Relaxed structures: K2TeBr4I2

Films of K2TeBr4I2 with (001) faces were cut to different thicknesses. Each has the bulk's composition, and bare surfaces. Indices refer to the conventional cell of the ordered crystal (C2/m). The in-plane lattice was held at the bulk's, and all atoms relaxed.

The (001) surface of K2TeBr4I2 (C2/m), 6.4 Å film, relaxed in HSE06:
9
Lattice="7.8717 0.0061 0 -3.8691 6.772 0 0 0 17.4209" pbc="T T F"
I -1.739 3.498 6.584
Br 4.159 0.077 7.387
Br 2.178 3.544 7.387
K 3.707 6.609 7.616
Te 0.01 4.497 8.71
K 4.185 2.391 9.805
Br -0.27 2.145 10.034
Br -2.158 5.45 10.034
I 1.759 5.496 10.837

The (001) surface of K2TeBr4I2 (C2/m), 6.4 Å film, relaxed in PBEsol:
9
Lattice="7.6533 0.0016 0 -3.7655 6.5907 0 0 0 17.4209" pbc="T T F"
I -1.744 3.375 6.593
Br 4.05 0.134 7.379
Br 2.172 3.42 7.379
K 3.642 6.452 7.575
Te 0.007 4.375 8.71
K 4.027 2.301 9.846
Br -0.269 2.026 10.042
Br -2.157 5.33 10.042
I 1.759 5.376 10.828

The (001) surface of K2TeBr4I2 (C2/m), 6.4 Å film, relaxed in r2SCAN:
9
Lattice="7.8012 0.018 0 -3.8242 6.6934 0 0 0 17.4209" pbc="T T F"
I -1.73 3.451 6.554
Br 4.13 0.126 7.389
Br 2.206 3.494 7.389
K 3.713 6.56 7.564
Te 0.017 4.449 8.71
K 4.122 2.355 9.856
Br -0.272 2.078 10.032
Br -2.172 5.404 10.032
I 1.764 5.447 10.867

The (001) surface of K2TeBr4I2 (C2/m), 12.9 Å film, relaxed in HSE06:
18
Lattice="7.8717 0.0061 0 -3.8691 6.772 0 0 0 23.8694" pbc="T T F"
I -1.687 3.527 6.363
Br 4.147 0.092 7.372
Br 2.185 3.526 7.372
K 3.67 6.588 7.453
Te -0.055 4.46 8.576
Br -0.396 2.093 9.867
Br -2.267 5.368 9.867
K 4.027 2.301 10.034
I 1.628 5.421 10.813
I 2.272 1.298 13.056
K -0.127 4.419 13.835
Br 6.167 1.351 14.002
Br 4.296 4.626 14.002
Te 3.955 2.26 15.293
K 0.229 0.131 16.417
Br 1.715 3.193 16.497
Br -0.248 6.628 16.497
I 5.587 3.192 17.507

The (001) surface of K2TeBr4I2 (C2/m), 12.9 Å film, relaxed in PBEsol:
18
Lattice="7.6533 0.0016 0 -3.7655 6.5907 0 0 0 23.8694" pbc="T T F"
I -1.701 3.399 6.514
Br 4.071 0.166 7.461
Br 2.21 3.423 7.461
K 3.656 6.46 7.536
Te -0.013 4.363 8.69
Br -0.334 2.008 10.017
Br -2.206 5.283 10.017
K 3.943 2.253 10.123
I 1.685 5.333 10.886
I 2.103 1.202 12.984
K -0.156 4.282 13.747
Br 5.993 1.252 13.852
Br 4.122 4.527 13.852
Te 3.801 2.172 15.18
K 0.132 0.075 16.333
Br 1.578 3.112 16.408
Br -0.283 6.37 16.408
I 5.489 3.136 17.355

The (001) surface of K2TeBr4I2 (C2/m), 12.9 Å film, relaxed in r2SCAN:
18
Lattice="7.8012 0.018 0 -3.8242 6.6934 0 0 0 23.8694" pbc="T T F"
I -1.687 3.475 6.412
Br 4.134 0.148 7.416
Br 2.227 3.486 7.416
K 3.708 6.558 7.47
Te -0.02 4.428 8.633
Br -0.359 2.05 9.948
Br -2.24 5.343 9.948
K 4.025 2.3 10.084
I 1.678 5.398 10.865
I 2.196 1.255 13.005
K -0.15 4.353 13.785
Br 6.115 1.31 13.922
Br 4.234 4.603 13.922
Te 3.895 2.226 15.236
K 0.167 0.095 16.399
Br 1.648 3.167 16.453
Br -0.259 6.505 16.453
I 5.562 3.178 17.458

The (001) surface of K2TeBr4I2 (C2/m), 19.3 Å film, relaxed in HSE06:
27
Lattice="7.8717 0.0061 0 -3.8691 6.772 0 0 0 30.3179" pbc="T T F"
I -1.717 3.511 6.296
Br 4.128 0.077 7.283
Br 2.163 3.517 7.283
K 3.655 6.579 7.385
Te -0.068 4.452 8.498
Br -0.404 2.089 9.797
Br -2.275 5.363 9.797
K 4.03 2.302 9.921
I 1.622 5.418 10.723
I 2.264 1.293 12.901
K -0.175 4.391 13.726
Br 6.142 1.318 13.952
Br 4.254 4.621 13.952
Te 3.889 2.222 15.159
Br 1.637 3.126 16.366
Br -0.345 6.595 16.366
K 0.083 0.047 16.592
I 5.515 3.151 17.417
I 2.287 5.798 19.595
K 3.749 2.142 20.397
Br 0.311 2.35 20.521
Br -1.687 5.847 20.521
Te 3.978 6.764 21.819
K 0.255 4.637 22.933
Br 5.616 0.927 23.035
Br 3.651 4.367 23.035
I 1.624 0.928 24.021

The (001) surface of K2TeBr4I2 (C2/m), 19.3 Å film, relaxed in PBEsol:
27
Lattice="7.6533 0.0016 0 -3.7655 6.5907 0 0 0 30.3179" pbc="T T F"
I -1.736 3.379 6.526
Br 4.039 0.145 7.444
Br 2.176 3.406 7.444
K 3.628 6.444 7.544
Te -0.036 4.35 8.69
Br -0.352 1.999 10.025
Br -2.222 5.272 10.025
K 3.93 2.245 10.08
I 1.676 5.329 10.873
I 2.116 1.209 12.939
K -0.166 4.276 13.727
Br 6.014 1.241 13.918
Br 4.123 4.551 13.918
Te 3.78 2.16 15.159
Br 1.547 3.079 16.399
Br -0.328 6.36 16.399
K 0.073 0.042 16.591
I 5.444 3.111 17.379
I 2.119 5.582 19.445
K 3.631 2.074 20.238
Br 0.259 2.319 20.293
Br -1.636 5.637 20.293
Te 3.831 6.56 21.628
K 0.167 4.467 22.773
Br 5.384 0.914 22.874
Br 3.521 4.174 22.874
I 1.643 0.939 23.792

The (001) surface of K2TeBr4I2 (C2/m), 19.3 Å film, relaxed in r2SCAN:
27
Lattice="7.8012 0.018 0 -3.8242 6.6934 0 0 0 30.3179" pbc="T T F"
I -1.717 3.458 6.395
Br 4.111 0.132 7.378
Br 2.201 3.474 7.378
K 3.688 6.546 7.455
Te -0.037 4.418 8.606
Br -0.373 2.045 9.927
Br -2.252 5.333 9.927
K 4.019 2.296 10.024
I 1.67 5.393 10.827
I 2.187 1.25 12.92
K -0.177 4.338 13.736
Br 6.108 1.287 13.918
Br 4.211 4.608 13.918
Te 3.858 2.204 15.159
Br 1.609 3.121 16.4
Br -0.319 6.494 16.4
K 0.092 0.053 16.581
I 5.529 3.159 17.398
I 2.222 5.709 19.491
K 3.697 2.112 20.294
Br 0.288 2.345 20.391
Br -1.657 5.751 20.391
Te 3.929 6.684 21.712
Br 5.515 0.934 22.94
Br 3.605 4.277 22.94
K 0.204 4.556 22.863
I 1.632 0.932 23.923
